Relaxed structures: Ti2NF2Cl

In Ti2NF2Cl, every Ti atom was replaced by Cr, Mn, Fe or Ru. Each began in the structure of Ti2NF2Cl, and the atoms and the lattice relaxed within its symmetry.

Fe2NF2Cl (Pmmm), held on the lattice of Ti2NF2Cl, spin-polarized, relaxed in PBEsol (VASP):
{"group": "Pmmm", "cell": {"a": 3.035, "b": 3.897, "c": 6.715}, "sites": [["Cl", "1d", 0.5, 0, 0.5], ["F", "2r", 0, 0.5, 0.2119], ["Fe", "2q", 0, 0, 0.1784], ["N", "1b", 0.5, 0, 0]]}
